Relaxed structures: Hf2N2S

A uniaxial stress strained Hf2N2S along [010]. Positive strain is tensile. The atoms and the rest of the lattice relaxed, so that the only stress is the imposed one.

Hf2N2S (Immm), relaxed in LDA (VASP):
{"group": "Immm", "cell": {"a": 3.458, "b": 4.082, "c": 11.253}, "sites": [["Hf", "4i", 0, 0, 0.1738], ["N", "4j", 0, 0.5, 0.2207], ["S", "2b", 0, 0.5, 0.5]]}

Hf2N2S (Immm), -1.2% uniaxial strain along [010], relaxed in PBEsol (Quantum ESPRESSO):
{"group": "Immm", "cell": {"a": 3.502, "b": 4.074, "c": 11.422}, "sites": [["Hf", "4i", 0, 0, 0.1731], ["N", "4j", 0, 0.5, 0.2223], ["S", "2b", 0, 0.5, 0.5]]}

Hf2N2S (Immm), -1.2% uniaxial strain along [010], relaxed in LDA (VASP):
{"group": "Immm", "cell": {"a": 3.469, "b": 4.033, "c": 11.3}, "sites": [["Hf", "4i", 0, 0, 0.173], ["N", "4j", 0, 0.5, 0.2223], ["S", "2b", 0, 0.5, 0.5]]}

Hf2N2S (Immm), -1.2% uniaxial strain along [010], relaxed in r2SCAN (VASP):
{"group": "Immm", "cell": {"a": 3.506, "b": 4.07, "c": 11.462}, "sites": [["Hf", "4i", 0, 0, 0.1735], ["N", "4j", 0, 0.5, 0.2227], ["S", "2b", 0, 0.5, 0.5]]}

Hf2N2S (Immm), -2.4% uniaxial strain along [010], relaxed in PBEsol (Quantum ESPRESSO):
{"group": "Immm", "cell": {"a": 3.514, "b": 4.024, "c": 11.47}, "sites": [["Hf", "4i", 0, 0, 0.1723], ["N", "4j", 0, 0.5, 0.224], ["S", "2b", 0, 0.5, 0.5]]}

Hf2N2S (Immm), -2.4% uniaxial strain along [010], relaxed in LDA (VASP):
{"group": "Immm", "cell": {"a": 3.481, "b": 3.985, "c": 11.349}, "sites": [["Hf", "4i", 0, 0, 0.1721], ["N", "4j", 0, 0.5, 0.2241], ["S", "2b", 0, 0.5, 0.5]]}

Hf2N2S (Immm), -2.4% uniaxial strain along [010], relaxed in r2SCAN (VASP):
{"group": "Immm", "cell": {"a": 3.518, "b": 4.021, "c": 11.509}, "sites": [["Hf", "4i", 0, 0, 0.1727], ["N", "4j", 0, 0.5, 0.2243], ["S", "2b", 0, 0.5, 0.5]]}

Hf2N2S (Immm), -3.6% uniaxial strain along [010], relaxed in PBEsol (Quantum ESPRESSO):
{"group": "Immm", "cell": {"a": 3.528, "b": 3.975, "c": 11.519}, "sites": [["Hf", "4i", 0, 0, 0.1715], ["N", "4j", 0, 0.5, 0.2258], ["S", "2b", 0, 0.5, 0.5]]}

Hf2N2S (Immm), -3.6% uniaxial strain along [010], relaxed in LDA (VASP):
{"group": "Immm", "cell": {"a": 3.495, "b": 3.936, "c": 11.399}, "sites": [["Hf", "4i", 0, 0, 0.1713], ["N", "4j", 0, 0.5, 0.226], ["S", "2b", 0, 0.5, 0.5]]}

Hf2N2S (Immm), -3.6% uniaxial strain along [010], relaxed in r2SCAN (VASP):
{"group": "Immm", "cell": {"a": 3.532, "b": 3.971, "c": 11.557}, "sites": [["Hf", "4i", 0, 0, 0.1719], ["N", "4j", 0, 0.5, 0.2259], ["S", "2b", 0, 0.5, 0.5]]}

Hf2N2S (Immm), -3.6% uniaxial strain along [010], other dimensions held, relaxed in PBEsol (Quantum ESPRESSO):
{"group": "Immm", "cell": {"a": 3.491, "b": 3.975, "c": 11.375}, "sites": [["Hf", "4i", 0, 0, 0.1712], ["N", "4j", 0, 0.5, 0.2238], ["S", "2b", 0, 0.5, 0.5]]}

Hf2N2S (Immm), -3.6% uniaxial strain along [010], other dimensions held, relaxed in LDA (VASP):
{"group": "Immm", "cell": {"a": 3.458, "b": 3.936, "c": 11.253}, "sites": [["Hf", "4i", 0, 0, 0.1709], ["N", "4j", 0, 0.5, 0.2239], ["S", "2b", 0, 0.5, 0.5]]}

Hf2N2S (Immm), -3.6% uniaxial strain along [010], other dimensions held, relaxed in r2SCAN (VASP):
{"group": "Immm", "cell": {"a": 3.495, "b": 3.971, "c": 11.417}, "sites": [["Hf", "4i", 0, 0, 0.1715], ["N", "4j", 0, 0.5, 0.224], ["S", "2b", 0, 0.5, 0.5]]}
